Trigonal Fe2Co4PbSi from first principles

Fe2Co4PbSi was derived from Fe2Co4GeSi (R-3m; itself made from VCo2Si by substitution) by replacing Ge by Pb.

How was it computed?
The geometry is from PBE (VASP, 500 eV cutoff) under symmetry constraints. Single-point runs followed with r2SCAN+rVV10 (VASP). Values from the machine-learned potential MACE-MPA-0 follow a separate relaxation.

Computing times, on virtual CPUs of a shared server
Method | k-points | One run
PBE (VASP) | 11×11×11 | 3.5 min on 12 CPUs
r2SCAN+rVV10 (VASP) | 11×11×11 | 16 min on 16 CPUs
MACE-MPA-0 | n/a | under 1 s on 1 CPU
One run is the wall time to compute the 8-atom cell from scratch, at fixed geometry with those k-points, plus any analysis of its bands, orbitals and charges, which differs between methods.

The density of states is a broadened average over interpolated bands, and can be 20% or more from the value at the Fermi level itself. The spins were started parallel, and another order may lie lower.

What does the calculation predict?
Property | PBE | MACE-MPA-0 | r2SCAN+rVV10
Formation energy (eV/atom) | −0.021 | −0.005 | n/a
Spin moment per atom (μB) | 1.18 | n/a | 1.43
Volume per atom (Å³) | 12.72 | 12.71 | n/a
Bulk modulus (GPa) | n/a | 173 | n/a
Density of states at E_F (states/eV per atom) | 0.63 | n/a | 0.47

It has no band gap in PBE, and the states at the Fermi level are mainly Co d and Fe d.

What is known of its stability?
At 0 K, MACE-MPA-0 finds no imaginary vibration in a supercell of 32 atoms.

Where are the atoms?
{"space_group": "R-3m (No. 166, hexagonal axes)", "abc_angstrom": [4.041, 4.041, 21.584], "angles": [90, 90, 120], "sites": [["Si", "3a", 0, 0, 0], ["Fe", "6c", 0, 0, 0.2559], ["Co", "6c", 0, 0, 0.367], ["Co", "6c", 0, 0, 0.1047], ["Pb", "3b", 0, 0, 0.5]]}